Trigonal CuGeAsTe from first principles

CuGeAsTe was modelled from CuGeAsSe (R3m) by replacing Se by Te.

Method
We optimised the atoms and lattice with plane-wave r2SCAN, keeping the symmetry. For comparison we relaxed it with the hybrid HSE06 and PBEsol.

Computing times, on virtual CPUs of a shared AMD EPYC server
Method | k-points | One run
r2SCAN | 11×11×11 | 1.7 min on 1 CPU
PBEsol | 11×11×11 | 71 s on 1 CPU
r2SCAN+rVV10 | 11×11×11 | 68 s on 1 CPU
HSE06 | 9×9×9 | 50 s on 8 CPUs
One run is the wall time to compute the 4-atom cell from scratch, at fixed geometry with those k-points, plus any analysis of its bands, orbitals and charges, which differs between methods.

For the thermal conductivity, force constants were fitted to randomly displaced supercells, with k-meshes of their own, for the phonons' Boltzmann equation with three-phonon, four-phonon and isotope scattering. The crystal is perfect, ordered and at its 0 K volume, and conduction and scattering by electrons are left out. With r2SCAN or PBEsol, half of about 90 measured crystals came within a fifth and nine in ten within a factor of 2, not counting the softest and most anharmonic, for which no value is given. Where a gap was too narrow for Born charges, long-range dipole forces are left out, which in tests changed a value by up to about 10%. A learned potential lacks long-range dipole forces, and is typically 10 to 25% from DFT. HSE06 tends to make a metal's bands too wide and its moments too large, so a GGA is often nearer to measurement.

Structure
The crystal is trigonal (R3m). Its primitive cell in JSON:
{"lattice_angstrom": [[-4.1118, 0.0, 0.0], [2.0559, -3.5609, 0.0], [2.0559, 1.187, 6.7062]], "species": ["Cu", "Ge", "As", "Te"], "fractional": [[0.0124, 0.0062, 0.0186], [0.008, 0.504, 0.512], [0.2455, 0.1228, 0.3683], [0.2675, 0.6338, 0.9013]]}

Stability
At 0 K, r2SCAN finds no imaginary vibration at the zone centre.

Properties
Property | r2SCAN | HSE06 | PBEsol
Formation energy (eV/atom) | −0.055 | −0.085 | −0.004
Volume per atom (Å³) | 24.55 | 24.62 | 24.19
Mean lattice thermal conductivity at 300 K (W/(m K)) | 12.2 | n/a | 11.2
Bulk modulus (GPa) | n/a | n/a | 64

It has no band gap in r2SCAN. It has none in HSE06 either.